Crystal record: SrMgS2 (Pmmn)

This crystal was built from BaMgS2 (Pmmn) by replacing Ba by Sr.

The geometry is from r2SCAN (VASP, 520 eV cutoff) under symmetry constraints. Values from the hybrid HSE06 (VASP), PBEsol (VASP) and the machine-learned potential MACE-MPA-0 follow a separate relaxation.

Computing times, on virtual CPUs of a shared AMD EPYC server
Method | k-points | One run
r2SCAN (VASP) | 6×5×3 | not given
PBEsol (VASP) | 6×5×3 | not given
TASK (GPAW) | 6×5×3 | 7.3 min on 2 CPUs
TASK (VASP) | 6×5×3 | not given
HSEsol (VASP) | 4×3×2 | not given
HSE06 (VASP) | 4×3×2 | not given
MACE-MPA-0 | n/a | under 1 s on 1 CPU
One run is the wall time to compute the 8-atom cell from scratch, at fixed geometry with those k-points, plus any analysis of its bands, orbitals and charges, which differs between methods. Semilocal runs correct the energies, forces and stresses of HSE06 (VASP) for a coarse k-mesh, and a single run's time leaves them out.

The formation energy's elemental references include the S8 molecule. The HSE06 k-mesh is coarse, which can put its gap about 0.05 eV off.

Orthorhombic, Pmmn (No. 59, origin choice 1), with a = 4.019 Å, b = 4.956 Å, c = 9.364 Å
Mg 2a (0, 0, 0.588)
S 2a (0, 0, 0.852), 2b (1/2, 0, 0.424)
Sr 2a (0, 0, 0.165)

Sr has 7 S at 2.93 to 3.19 Å; Mg has 5 S at 2.47 to 2.53 Å.

Property | r2SCAN | HSE06 | PBEsol | MACE-MPA-0
Band gap (eV) | 2.81 | 3.36 | 2.17 | n/a
Formation energy (eV/atom) | −1.989 | −1.851 | −1.749 | −1.718
Volume per atom (Å³) | 23.32 | 23.28 | 22.76 | 23.58
Mean static permittivity | n/a | n/a | 15.0 | n/a
Bulk modulus (GPa) | 57 | n/a | 56 | 52
Harmonic-mean electron mass (m_e) | 0.484 | n/a | 0.481 | n/a
Harmonic-mean hole mass (m_e) | 0.71 | n/a | 0.64 | n/a
Mean electronic permittivity | n/a | n/a | 5.05 | n/a
Shear modulus (GPa) | 31 | n/a | 29 | 27
Debye temperature from elasticity (K) | 362 | n/a | 353 | 344
Highest TO phonon at Γ (cm⁻¹) | n/a | n/a | 399 | 368

In r2SCAN the gap is direct; the valence edge is mainly S p; the conduction edge is mainly Sr d.

At 0 K, PBEsol finds no imaginary vibration at the zone centre.